Relaxed structures: CuGaSe2

In CuGaSe2, every Se atom was replaced by S or Te. Each began in the structure of CuGaSe2, and the atoms and the lattice relaxed within its symmetry.

CuGaSe2 (P4/mmm), unstable to distortion according to a learned potential, relaxed in r2SCAN (VASP):
{"group": "P4/mmm", "cell": {"a": 3.742, "c": 5.217}, "sites": [["Cu", "1a", 0, 0, 0], ["Ga", "1d", 0.5, 0.5, 0.5], ["Se", "1b", 0, 0, 0.5], ["Se", "1c", 0.5, 0.5, 0]]}

CuGaSe2 (P4/mmm), unstable to distortion according to a learned potential, relaxed in PBE (CP2K):
{"group": "P4/mmm", "cell": {"a": 3.793, "c": 5.278}, "sites": [["Cu", "1a", 0, 0, 0], ["Ga", "1d", 0.5, 0.5, 0.5], ["Se", "1b", 0, 0, 0.5], ["Se", "1c", 0.5, 0.5, 0]]}

CuGaS2 (P4/mmm), unstable to distortion according to a learned potential, relaxed in PBEsol (GPAW):
{"group": "P4/mmm", "cell": {"a": 3.538, "c": 4.926}, "sites": [["Cu", "1a", 0, 0, 0], ["Ga", "1d", 0.5, 0.5, 0.5], ["S", "1b", 0, 0, 0.5], ["S", "1c", 0.5, 0.5, 0]]}

CuGaS2 (P4/mmm), unstable to distortion according to a learned potential, relaxed in PBE (CP2K):
{"group": "P4/mmm", "cell": {"a": 3.599, "c": 4.999}, "sites": [["Cu", "1a", 0, 0, 0], ["Ga", "1d", 0.5, 0.5, 0.5], ["S", "1b", 0, 0, 0.5], ["S", "1c", 0.5, 0.5, 0]]}

CuGaTe2 (P4/mmm), unstable to distortion according to a learned potential, relaxed in PBEsol (GPAW):
{"group": "P4/mmm", "cell": {"a": 3.976, "c": 5.539}, "sites": [["Cu", "1a", 0, 0, 0], ["Ga", "1d", 0.5, 0.5, 0.5], ["Te", "1b", 0, 0, 0.5], ["Te", "1c", 0.5, 0.5, 0]]}

CuGaTe2 (P4/mmm), unstable to distortion according to a learned potential, relaxed in PBE (CP2K):
{"group": "P4/mmm", "cell": {"a": 4.073, "c": 5.663}, "sites": [["Cu", "1a", 0, 0, 0], ["Ga", "1d", 0.5, 0.5, 0.5], ["Te", "1b", 0, 0, 0.5], ["Te", "1c", 0.5, 0.5, 0]]}

CuGaS2 (P4/mmm), held on the lattice of CuGaSe2, relaxed in PBEsol (GPAW):
{"group": "P4/mmm", "cell": {"a": 3.714, "c": 5.185}, "sites": [["Cu", "1a", 0, 0, 0], ["Ga", "1d", 0.5, 0.5, 0.5], ["S", "1b", 0, 0, 0.5], ["S", "1c", 0.5, 0.5, 0]]}

CuGaS2 (P4/mmm), held on the lattice of CuGaSe2, relaxed in PBE (CP2K):
{"group": "P4/mmm", "cell": {"a": 3.793, "c": 5.278}, "sites": [["Cu", "1a", 0, 0, 0], ["Ga", "1d", 0.5, 0.5, 0.5], ["S", "1b", 0, 0, 0.5], ["S", "1c", 0.5, 0.5, 0]]}
